Relaxed structures: InAl5As6

In InAl5As6, one As atom in 18 (site 2 of 3) was replaced by Si, P or Ge. All runs used one cell of 36 atoms, in which the atoms and the lattice relaxed.

InAl5As6 (P-3m1), relaxed in PBE (VASP):
{"group": "P-3m1", "cell": {"a": 3.836, "c": 18.425}, "sites": [["Al", "1b", 0, 0, 0.5], ["Al", "2c", 0, 0, 0.1762], ["Al", "2c", 0, 0, 0.3388], ["As", "2d", "1/3", "2/3", 0.1014], ["As", "2d", "1/3", "2/3", 0.42], ["As", "2d", "1/3", "2/3", 0.7397], ["In", "1a", 0, 0, 0]]}

InAl5As6 (P-3m1), relaxed in r2SCAN+D3(BJ) (VASP):
{"group": "P-3m1", "cell": {"a": 3.779, "c": 18.064}, "sites": [["Al", "1b", 0, 0, 0.5], ["Al", "2c", 0, 0, 0.1758], ["Al", "2c", 0, 0, 0.3385], ["As", "2d", "1/3", "2/3", 0.0997], ["As", "2d", "1/3", "2/3", 0.4201], ["As", "2d", "1/3", "2/3", 0.74], ["In", "1a", 0, 0, 0]]}

Si substituting for As (site 2 of 3) in InAl5As6 (P-3m1), 1 in 18, relaxed in PBE (VASP):
{"group": "P31m", "cell": {"a": 6.659, "c": 18.32}, "sites": [["Al", "3c", 0, 0.6664, 0.8245], ["Al", "3c", 0, 0.6664, 0.6613], ["Al", "3c", 0, 0.6676, 0.1786], ["Al", "3c", 0, 0.6685, 0.4991], ["Al", "3c", 0, 0.6687, 0.3367], ["As", "1a", 0, 0, 0.5795], ["As", "1a", 0, 0, 0.8995], ["As", "2b", "1/3", "2/3", 0.2601], ["As", "2b", "1/3", "2/3", 0.5784], ["As", "2b", "1/3", "2/3", 0.8993], ["As", "3c", 0, 0.3334, 0.418], ["As", "3c", 0, 0.3335, 0.7396], ["As", "3c", 0, 0.334, 0.103], ["In", "3c", 0, 0.6671, 0.0012], ["Si", "1a", 0, 0, 0.2594]]}

Si substituting for As (site 2 of 3) in InAl5As6 (P-3m1), 1 in 18, relaxed in r2SCAN+D3(BJ) (VASP):
{"group": "P31m", "cell": {"a": 6.561, "c": 17.968}, "sites": [["Al", "3c", 0, 0.6664, 0.8249], ["Al", "3c", 0, 0.6669, 0.6615], ["Al", "3c", 0, 0.6671, 0.1784], ["Al", "3c", 0, 0.6676, 0.3363], ["Al", "3c", 0, 0.6688, 0.499], ["As", "1a", 0, 0, 0.5794], ["As", "1a", 0, 0, 0.9011], ["As", "2b", "1/3", "2/3", 0.2595], ["As", "2b", "1/3", "2/3", 0.5782], ["As", "2b", "1/3", "2/3", 0.9011], ["As", "3c", 0, 0.3331, 0.418], ["As", "3c", 0, 0.3337, 0.7399], ["As", "3c", 0, 0.3338, 0.1013], ["In", "3c", 0, 0.6673, 0.0013], ["Si", "1a", 0, 0, 0.2597]]}

P substituting for As (site 2 of 3) in InAl5As6 (P-3m1), 1 in 18, relaxed in PBE (VASP):
{"group": "P31m", "cell": {"a": 6.624, "c": 18.397}, "sites": [["Al", "3c", 0, 0.6652, 0.8238], ["Al", "3c", 0, 0.6653, 0.6606], ["Al", "3c", 0, 0.669, 0.4989], ["Al", "3c", 0, 0.6773, 0.1778], ["Al", "3c", 0, 0.6797, 0.3372], ["As", "1a", 0, 0, 0.5804], ["As", "1a", 0, 0, 0.898], ["As", "2b", "1/3", "2/3", 0.2608], ["As", "2b", "1/3", "2/3", 0.579], ["As", "2b", "1/3", "2/3", 0.9], ["As", "3c", 0, 0.3331, 0.7398], ["As", "3c", 0, 0.3351, 0.419], ["As", "3c", 0, 0.3366, 0.1024], ["In", "3c", 0, 0.6706, 0.0011], ["P", "1a", 0, 0, 0.2598]]}

P substituting for As (site 2 of 3) in InAl5As6 (P-3m1), 1 in 18, relaxed in r2SCAN+D3(BJ) (VASP):
{"group": "P31m", "cell": {"a": 6.527, "c": 18.041}, "sites": [["Al", "3c", 0, 0.3222, 0.6628], ["Al", "3c", 0, 0.3246, 0.8229], ["Al", "3c", 0, 0.3318, 0.5009], ["Al", "3c", 0, 0.3343, 0.3389], ["Al", "3c", 0, 0.3343, 0.1757], ["As", "1a", 0, 0, 0.1], ["As", "1a", 0, 0, 0.4198], ["As", "2b", "1/3", "2/3", 0.0985], ["As", "2b", "1/3", "2/3", 0.4209], ["As", "2b", "1/3", "2/3", 0.7397], ["As", "3c", 0, 0.6644, 0.8994], ["As", "3c", 0, 0.6654, 0.5809], ["As", "3c", 0, 0.6668, 0.2598], ["In", "3c", 0, 0.3305, 0.9991], ["P", "1a", 0, 0, 0.7406]]}

Ge substituting for As (site 2 of 3) in InAl5As6 (P-3m1), 1 in 18, relaxed in PBE (VASP):
{"group": "P31m", "cell": {"a": 6.664, "c": 18.378}, "sites": [["Al", "3c", 0, 0.6597, 0.3384], ["Al", "3c", 0, 0.6605, 0.1767], ["Al", "3c", 0, 0.6671, 0.6619], ["Al", "3c", 0, 0.6673, 0.5004], ["Al", "3c", 0, 0.6673, 0.8244], ["As", "1a", 0, 0, 0.5795], ["As", "1a", 0, 0, 0.8993], ["As", "2b", "1/3", "2/3", 0.2593], ["As", "2b", "1/3", "2/3", 0.579], ["As", "2b", "1/3", "2/3", 0.8983], ["As", "3c", 0, 0.3307, 0.1026], ["As", "3c", 0, 0.3315, 0.4184], ["As", "3c", 0, 0.3337, 0.7396], ["Ge", "1a", 0, 0, 0.2606], ["In", "3c", 0, 0.6652, 0]]}

Ge substituting for As (site 2 of 3) in InAl5As6 (P-3m1), 1 in 18, relaxed in r2SCAN+D3(BJ) (VASP):
{"group": "P31m", "cell": {"a": 6.564, "c": 18.006}, "sites": [["Al", "3c", 0, 0.332, 0.5002], ["Al", "3c", 0, 0.3327, 0.3381], ["Al", "3c", 0, 0.3332, 0.1751], ["Al", "3c", 0, 0.3376, 0.823], ["Al", "3c", 0, 0.3388, 0.6626], ["As", "1a", 0, 0, 0.099], ["As", "1a", 0, 0, 0.4206], ["As", "2b", "1/3", "2/3", 0.0994], ["As", "2b", "1/3", "2/3", 0.4213], ["As", "2b", "1/3", "2/3", 0.7411], ["As", "3c", 0, 0.6663, 0.26], ["As", "3c", 0, 0.6679, 0.5816], ["As", "3c", 0, 0.668, 0.8991], ["Ge", "1a", 0, 0, 0.7394], ["In", "3c", 0, 0.3337, 0.9995]]}
